Relaxed structures: YSeF

The amount of As in YSeF was varied, by putting it in place of one Se atom in cells of 54, 24 and 12 atoms. In each cell the atoms and the lattice relaxed.

YSeF (P-6m2), relaxed in WC (GPAW):
{"group": "P-6m2", "cell": {"a": 3.936, "c": 3.955}, "sites": [["F", "1e", "2/3", "1/3", 0], ["Se", "1d", "1/3", "2/3", 0.5], ["Y", "1a", 0, 0, 0]]}

YSeF (P-6m2), relaxed in SCAN (VASP):
{"group": "P-6m2", "cell": {"a": 3.968, "c": 3.997}, "sites": [["F", "1e", "2/3", "1/3", 0], ["Se", "1d", "1/3", "2/3", 0.5], ["Y", "1a", 0, 0, 0]]}

YSeF (P-6m2), relaxed in r2SCAN0 (our DFT code):
{"group": "P-6m2", "cell": {"a": 3.957, "c": 3.999}, "sites": [["F", "1e", "2/3", "1/3", 0], ["Se", "1d", "1/3", "2/3", 0.5], ["Y", "1a", 0, 0, 0]]}

As substituting for Se in YSeF (P-6m2), 5.56% As, spin-polarized, relaxed in r2SCAN (our DFT code):
{"group": "R3m", "cell": {"a": 11.909, "c": 24.149}, "sites": [["As", "3a", 0, 0, 0.9722], ["F", "9b", 0.2216, 0.4432, 0.7232], ["F", "9b", 0.2216, 0.4432, 0.5546], ["F", "9b", 0.2219, 0.4439, 0.3887], ["F", "9b", 0.222, 0.111, 0.3888], ["F", "9b", 0.2221, 0.4442, 0.2224], ["F", "9b", 0.2221, 0.4442, 0.889], ["Se", "3a", 0, 0, 0.1397], ["Se", "3a", 0, 0, 0.3056], ["Se", "3a", 0, 0, 0.4723], ["Se", "3a", 0, 0, 0.6389], ["Se", "3a", 0, 0, 0.8047], ["Se", "18c", 0.0005, 0.3337, 0.1389], ["Se", "18c", 0.0013, 0.334, 0.6389], ["Y", "9b", 0.1105, 0.221, 0.8881], ["Y", "9b", 0.1106, 0.2212, 0.0563], ["Y", "9b", 0.111, 0.2219, 0.3891], ["Y", "9b", 0.111, 0.222, 0.5555], ["Y", "9b", 0.111, 0.222, 0.7221], ["Y", "9b", 0.111, 0.222, 0.2223]]}

As substituting for Se in YSeF (P-6m2), 5.56% As, spin-polarized, relaxed in PBEsol (our DFT code):
{"group": "R3m", "cell": {"a": 11.814, "c": 23.833}, "sites": [["As", "3a", 0, 0, 0.9722], ["F", "9b", 0.2215, 0.4431, 0.7232], ["F", "9b", 0.2216, 0.4431, 0.5545], ["F", "9b", 0.2219, 0.4439, 0.3887], ["F", "9b", 0.2221, 0.111, 0.3887], ["F", "9b", 0.2221, 0.4442, 0.2224], ["F", "9b", 0.2221, 0.4442, 0.889], ["Se", "3a", 0, 0, 0.1396], ["Se", "3a", 0, 0, 0.3056], ["Se", "3a", 0, 0, 0.4723], ["Se", "3a", 0, 0, 0.6389], ["Se", "3a", 0, 0, 0.8048], ["Se", "18c", 0.0005, 0.3337, 0.1389], ["Se", "18c", 0.0013, 0.3339, 0.6389], ["Y", "9b", 0.1104, 0.2209, 0.8883], ["Y", "9b", 0.1105, 0.2209, 0.0561], ["Y", "9b", 0.111, 0.2219, 0.3891], ["Y", "9b", 0.111, 0.222, 0.5555], ["Y", "9b", 0.111, 0.222, 0.7222], ["Y", "9b", 0.111, 0.222, 0.2222]]}

As substituting for Se in YSeF (P-6m2), 12.5% As, relaxed in r2SCAN (our DFT code):
{"group": "P-6m2", "cell": {"a": 7.926, "c": 8.099}, "sites": [["As", "1a", 0, 0, 0], ["F", "2i", "2/3", "1/3", 0.2484], ["F", "6n", 0.1678, 0.3355, 0.2531], ["Se", "1b", 0, 0, 0.5], ["Se", "3j", 0.0023, 0.5012, 0], ["Se", "3k", 0.5005, 0.0011, 0.5], ["Y", "2h", "1/3", "2/3", 0.2518], ["Y", "6n", 0.332, 0.166, 0.2518]]}

As substituting for Se in YSeF (P-6m2), 12.5% As, relaxed in PBEsol (our DFT code):
{"group": "P-6m2", "cell": {"a": 7.859, "c": 7.992}, "sites": [["As", "1a", 0, 0, 0], ["F", "2i", "2/3", "1/3", 0.2484], ["F", "6n", 0.1677, 0.3354, 0.2532], ["Se", "1b", 0, 0, 0.5], ["Se", "3j", 0.0022, 0.5011, 0], ["Se", "3k", 0.5005, 0.001, 0.5], ["Y", "2h", "1/3", "2/3", 0.2518], ["Y", "6n", 0.332, 0.166, 0.2516]]}

As substituting for Se in YSeF (P-6m2), 25% As, relaxed in r2SCAN (our DFT code):
12
Lattice="-3.9472 0 -4.0874 3.9472 0 -4.0874 -3.9472 -6.8563 0" pbc="T T T"
As -3.947 -4.563 -6.131
Se -1.99 -1.133 -6.131
Y -3.947 -6.853 -4.084
F -5.921 -5.725 -4.087
F -1.974 -5.725 -4.087
Y -5.921 -3.441 -4.087
Y -1.974 -3.441 -4.087
F -3.947 -2.272 -4.053
F 0 -2.272 -4.122
Se -3.947 -4.584 -2.044
Se -1.958 -1.133 -2.044
Y -3.947 -6.853 -0.004

As substituting for Se in YSeF (P-6m2), 25% As, relaxed in PBEsol (our DFT code):
12
Lattice="-3.9182 0 -4.0266 3.9182 0 -4.0266 -3.9182 -6.8007 0" pbc="T T T"
As -3.918 -4.525 -6.04
Se -1.974 -1.125 -6.04
F 0 -2.255 -4.061
Y -3.918 -6.797 -4.026
Y 0 -6.797 -4.028
F -5.877 -5.677 -4.027
F -1.959 -5.677 -4.027
Y -5.877 -3.413 -4.027
Y -1.959 -3.413 -4.027
F -3.918 -2.255 -3.992
Se -3.918 -4.547 -2.013
Se -1.945 -1.125 -2.013

As substituting for Se in YSeF (P-6m2), 25% As, relaxed in WC (GPAW):
12
Lattice="-3.9117 0 -4.0307 3.9117 0 -4.0307 -3.9117 -6.7869 0" pbc="T T T"
As -3.912 -4.515 -6.046
Se -1.971 -1.123 -6.046
F 0 -2.25 -4.065
Y -3.912 -6.783 -4.029
F -5.868 -5.667 -4.031
F -1.956 -5.667 -4.031
Y -5.868 -3.406 -4.031
Y -1.956 -3.406 -4.031
F -3.912 -2.25 -3.996
Se -3.912 -4.538 -2.015
Se -1.941 -1.123 -2.015
Y -3.912 -6.783 -0.002

As substituting for Se in YSeF (P-6m2), 25% As, relaxed in SCAN (VASP):
12
Lattice="-3.944 0 -4.0751 3.944 0 -4.0751 -3.944 -6.8463 0" pbc="T T T"
As -3.944 -4.556 -6.113
Se -1.986 -1.131 -6.113
Y -3.944 -6.843 -4.071
F -5.916 -5.716 -4.075
F -1.972 -5.716 -4.075
Y -5.916 -3.436 -4.075
Y -1.972 -3.436 -4.075
F 0 -2.27 -4.106
F -3.944 -2.27 -4.044
Se -3.944 -4.577 -2.038
Se -1.958 -1.131 -2.038
Y -3.944 -6.843 -0.005
